Relaxed structures: Mo3ReS6Se2

One point defect at a time was put into Mo3ReS6Se2: S-on-Se antisite; Se interstitial. The perfect cell has 24 atoms. Its lattice was held, and the atoms relaxed.

Mo3ReS6Se2 (Pmm2), relaxed in r2SCAN+D3(BJ) (VASP):
{"group": "Pmm2", "cell": {"a": 3.214, "b": 12.454, "c": 5.563}, "sites": [["Mo", "1b", 0, 0.5, 0.6621], ["Mo", "1c", 0.5, 0, 0.817], ["Mo", "1d", 0.5, 0.5, 0.1739], ["Re", "1a", 0, 0, 0.3456], ["S", "2g", 0, 0.1255, 0.6645], ["S", "2g", 0, 0.3757, 0.3342], ["S", "2h", 0.5, 0.1188, 0.1668], ["Se", "2h", 0.5, 0.3652, 0.8353]]}

Mo3ReS6Se2 (Pmm2), relaxed in rev-vdW-DF2 (VASP):
{"group": "Pmm2", "cell": {"a": 3.201, "b": 12.479, "c": 5.552}, "sites": [["Mo", "1b", 0, 0.5, 0.6625], ["Mo", "1c", 0.5, 0, 0.8146], ["Mo", "1d", 0.5, 0.5, 0.174], ["Re", "1a", 0, 0, 0.3481], ["S", "2g", 0, 0.1282, 0.665], ["S", "2g", 0, 0.3744, 0.3346], ["S", "2h", 0.5, 0.1202, 0.1651], ["Se", "2h", 0.5, 0.3635, 0.8357]]}

A neutral S-on-Se antisite in Mo3ReS6Se2 (Pmm2), 24-atom cell, relaxed in r2SCAN+D3(BJ) (VASP) (doubtful: the cells may differ in a second way, such as a distortion that only some of them made, so their differences needn't come from the stated change):
24
Lattice="-6.4285 0 0 3.2142 0 5.5634 0 12.4543 0" pbc="T T T"
Mo -4.821 0.01 0.806
Mo -1.607 0.013 0.913
Se -1.607 4.517 0.933
S -4.821 4.684 0.937
Se -4.821 7.903 0.939
Se -1.607 7.88 0.935
S -3.227 1.515 1.874
S 0.013 1.515 1.874
Mo -3.225 6.2 1.888
Mo 0.011 6.2 1.888
S -3.224 10.965 1.875
S 0.01 10.965 1.875
S -3.215 4.653 3.721
S 0 4.653 3.721
S -3.212 7.743 3.72
S -0.002 7.743 3.72
Re -3.05 0.013 3.77
Re -0.164 0.013 3.77
S 1.607 1.476 4.537
S 1.607 11.002 4.537
S -1.607 1.673 4.643
Mo -1.607 6.201 4.631
Mo 1.607 6.2 4.616
S -1.607 10.807 4.637

A neutral S-on-Se antisite in Mo3ReS6Se2 (Pmm2), 24-atom cell, relaxed in rev-vdW-DF2 (VASP) (doubtful: the cells may differ in a second way, such as a distortion that only some of them made, so their differences needn't come from the stated change):
24
Lattice="-6.4025 0 0 3.2013 0 5.5524 0 12.4786 0" pbc="T T T"
Mo -4.802 0.01 0.78
Mo -1.601 0.013 0.92
Se -1.601 4.505 0.929
S -4.802 4.678 0.933
Se -4.802 7.937 0.935
Se -1.601 7.917 0.931
S -3.222 1.532 1.873
S 0.021 1.532 1.873
Mo -3.211 6.211 1.881
Mo 0.01 6.211 1.881
S -3.218 10.971 1.874
S 0.017 10.971 1.874
S -3.202 4.649 3.711
S 0.001 4.649 3.711
S -3.2 7.773 3.71
S -0.001 7.773 3.71
Re -3.035 0.013 3.77
Re -0.167 0.013 3.77
S 1.601 1.499 4.544
S 1.601 11.002 4.544
S -1.601 1.715 4.627
Mo -1.601 6.213 4.62
Mo 1.601 6.214 4.607
S -1.601 10.787 4.62
